Relaxed structures: BP

In BP, a fraction x of the B atoms was replaced by Al. Every composition used one cell of 8 atoms with 4 of these sites, and the atoms and the lattice relaxed.

AlB3P4 (Cm), relaxed in r2SCAN (VASP):
{"group": "Cm", "cell": {"a": 12.629, "b": 3.334, "c": 5.887, "beta": 117.16}, "sites": [["Al", "2a", 0.0019, 0, 0.3333], ["B", "2a", 0.2438, 0, 0.9068], ["B", "2a", 0.259, 0.5, 0.4271], ["B", "2a", 0.4979, 0, 0.8383], ["P", "2a", 0.1852, 0.5, 0.0208], ["P", "2a", 0.2035, 0, 0.5322], ["P", "2a", 0.4198, 0, 0.0597], ["P", "2a", 0.4373, 0.5, 0.6302]]}

AlB3P4 (Cm), relaxed in PBEsol (Quantum ESPRESSO):
{"group": "Cm", "cell": {"a": 12.589, "b": 3.32, "c": 5.865, "beta": 117.16}, "sites": [["Al", "2a", 0.0024, 0, 0.3341], ["B", "2a", 0.2427, 0, 0.9058], ["B", "2a", 0.2594, 0.5, 0.4259], ["B", "2a", 0.4982, 0, 0.8395], ["P", "2a", 0.1849, 0.5, 0.021], ["P", "2a", 0.2046, 0, 0.5323], ["P", "2a", 0.4185, 0, 0.0579], ["P", "2a", 0.4376, 0.5, 0.632]]}

AlBP2 (Cm), relaxed in r2SCAN (VASP):
{"group": "Cm", "cell": {"a": 12.961, "b": 3.488, "c": 6.239, "beta": 116.15}, "sites": [["Al", "2a", 0.2562, 0.5, 0.4181], ["Al", "2a", 0.4936, 0.5, 0.326], ["B", "2a", 0.0054, 0.5, 0.8433], ["B", "2a", 0.2449, 0, 0.902], ["P", "2a", 0.1842, 0.5, 0.9957], ["P", "2a", 0.1893, 0, 0.5519], ["P", "2a", 0.4222, 0, 0.0582], ["P", "2a", 0.4526, 0.5, 0.6531]]}

AlBP2 (Cm), relaxed in PBEsol (Quantum ESPRESSO):
{"group": "Cm", "cell": {"a": 12.868, "b": 3.469, "c": 6.231, "beta": 115.89}, "sites": [["Al", "2a", 0.2568, 0.5, 0.4161], ["Al", "2a", 0.4927, 0.5, 0.3261], ["B", "2a", 0.0059, 0.5, 0.8449], ["B", "2a", 0.2445, 0, 0.9013], ["P", "2a", 0.1842, 0.5, 0.9938], ["P", "2a", 0.1892, 0, 0.5528], ["P", "2a", 0.4213, 0, 0.056], ["P", "2a", 0.4536, 0.5, 0.6574]]}

AlBP2 (Cm), relaxed in LDA (GPAW):
{"group": "Cm", "cell": {"a": 12.791, "b": 3.448, "c": 6.196, "beta": 115.84}, "sites": [["Al", "2a", 0.2568, 0.5, 0.4158], ["Al", "2a", 0.4927, 0.5, 0.3261], ["B", "2a", 0.006, 0.5, 0.8449], ["B", "2a", 0.2446, 0, 0.9014], ["P", "2a", 0.1842, 0.5, 0.9936], ["P", "2a", 0.1893, 0, 0.5531], ["P", "2a", 0.4213, 0, 0.0558], ["P", "2a", 0.4536, 0.5, 0.6577]]}

Al3BP4 (Cm), relaxed in r2SCAN (VASP):
{"group": "Cm", "cell": {"a": 13.788, "b": 3.683, "c": 6.448, "beta": 117.3}, "sites": [["Al", "2a", 0.2447, 0, 0.9109], ["Al", "2a", 0.2562, 0.5, 0.4191], ["Al", "2a", 0.4999, 0.5, 0.3308], ["B", "2a", 0.0017, 0.5, 0.8434], ["P", "2a", 0.1691, 0.5, 0.0073], ["P", "2a", 0.1883, 0, 0.5175], ["P", "2a", 0.4386, 0, 0.0757], ["P", "2a", 0.4499, 0.5, 0.6437]]}

Al3BP4 (Cm), relaxed in PBEsol (Quantum ESPRESSO):
{"group": "Cm", "cell": {"a": 13.759, "b": 3.665, "c": 6.436, "beta": 117.26}, "sites": [["Al", "2a", 0.2446, 0, 0.9109], ["Al", "2a", 0.2573, 0.5, 0.4188], ["Al", "2a", 0.4995, 0.5, 0.331], ["B", "2a", 0.0014, 0.5, 0.843], ["P", "2a", 0.168, 0.5, 0.0066], ["P", "2a", 0.1882, 0, 0.517], ["P", "2a", 0.4385, 0, 0.0739], ["P", "2a", 0.4511, 0.5, 0.6472]]}
